Relaxed structures: PdNiGeSi

Films of PdNiGeSi with (010) faces were cut to different thicknesses. Each has the bulk's composition, and bare surfaces. Indices refer to the conventional cell of the ordered crystal (P21/m). The in-plane lattice was held at the bulk's, and all atoms relaxed.

PdNiGeSi (P21/m), relaxed in PBEsol (GPAW):
{"group": "P2_1/m", "cell": {"a": 5.463, "b": 3.445, "c": 5.91, "beta": 90.33}, "sites": [["Ge", "2e", 0.3333, 0.25, 0.0906], ["Ni", "2e", 0.488, 0.25, 0.6768], ["Pd", "2e", 0.0013, 0.25, 0.7983], ["Si", "2e", 0.2038, 0.75, 0.5775]]}

The (010) surface of PdNiGeSi (P21/m), 3.4 Å film, relaxed in PBEsol (GPAW):
8
Lattice="5.9107 -0.0015 0 -0.0298 5.4621 0 0 0 14.7193" pbc="T T F"
Ge 5.567 3.616 6.32
Pd 1.152 0.086 6.678
Si 3.24 1.082 6.722
Ni 1.763 2.744 6.882
Ni 4.118 2.716 7.837
Si 2.641 4.379 7.997
Pd 4.729 5.375 8.041
Ge 0.314 1.845 8.4

The (010) surface of PdNiGeSi (P21/m), 5.2 Å film, relaxed in PBEsol (GPAW):
12
Lattice="5.9107 -0.0015 0 -0.0298 5.4621 0 0 0 16.4386" pbc="T T F"
Pd 1.201 0.051 6.541
Ge 5.531 3.574 6.527
Si 3.312 1.136 6.682
Ni 1.846 2.805 6.841
Ge 0.403 1.701 8.219
Ni 4.02 2.723 8.219
Si 2.474 4.448 8.219
Pd 4.697 5.375 8.219
Ni 1.846 2.805 9.598
Si 3.312 1.136 9.757
Pd 1.201 0.051 9.897
Ge 5.531 3.574 9.912

The (010) surface of PdNiGeSi (P21/m), 6.9 Å film, relaxed in PBEsol (GPAW):
16
Lattice="5.9107 -0.0015 0 -0.0298 5.4621 0 0 0 18.1579" pbc="T T F"
Ge 5.464 3.554 6.445
Pd 1.183 0.031 6.594
Si 3.285 1.126 6.674
Ni 1.822 2.808 6.758
Ge 0.44 1.773 8.238
Ni 4.004 2.686 8.239
Si 2.462 4.368 8.224
Pd 4.672 5.415 8.183
Si 3.419 1.092 9.933
Ni 1.877 2.775 9.919
Ge 5.441 3.688 9.92
Pd 1.209 0.046 9.975
Ni 4.059 2.652 11.4
Si 2.596 4.334 11.484
Pd 4.698 5.429 11.564
Ge 0.417 1.907 11.713
